Crystal record: GeBi2P2I2 (R-3m)

GeBi2P2I2 was built from GeBi2As2I2 (R-3m; itself made from MnBi2Te4 by substitution) by replacing As by P.

Method
rev-vdW-DF2: plane-wave DFT (VASP), gave the structure

Computing times, on virtual CPUs of a shared server
Method | k-points | One run
rev-vdW-DF2 (VASP) | 7×7×7 | 3.9 min on 2 CPUs
r2SCAN+rVV10 (VASP) | 7×7×7 | 4.5 min on 2 CPUs
One run is the wall time to compute the 7-atom cell from scratch, at fixed geometry with those k-points, plus any analysis of its bands, orbitals and charges, which differs between methods.

A machine-learned potential finds that this structure, once disturbed, distorts and gains at least 10 meV per atom. Spin-orbit coupling is left out of the properties listed below, though the crystal holds Bi and I. The formation energy's elemental references include the I2 molecule and orthorhombic P.

Structure
The crystal is trigonal (R-3m). Its primitive cell in POSCAR format:
GeBi2P2I2
1.0
2.0498 3.5503 0
-2.0498 3.5503 0
0 -2.3669 13.7558
Ge P I Bi
1 2 2 2
Direct
0 0 0
0.7017 0.7017 0.1051
0.2983 0.2983 0.8949
0.8733 0.8733 0.6199
0.1267 0.1267 0.3801
0.594 0.594 0.782
0.406 0.406 0.218

Ge has 6 P at 2.77 Å; Bi has 3 I at 3.25 and 3 P at 2.83 Å.

Properties
Property | rev-vdW-DF2
Band gap (eV) | 0.20
Formation energy (eV/atom) | −0.225
Volume per atom (Å³) | 28.60

The rev-vdW-DF2 gap is so narrow that the bands may be crossed or inverted.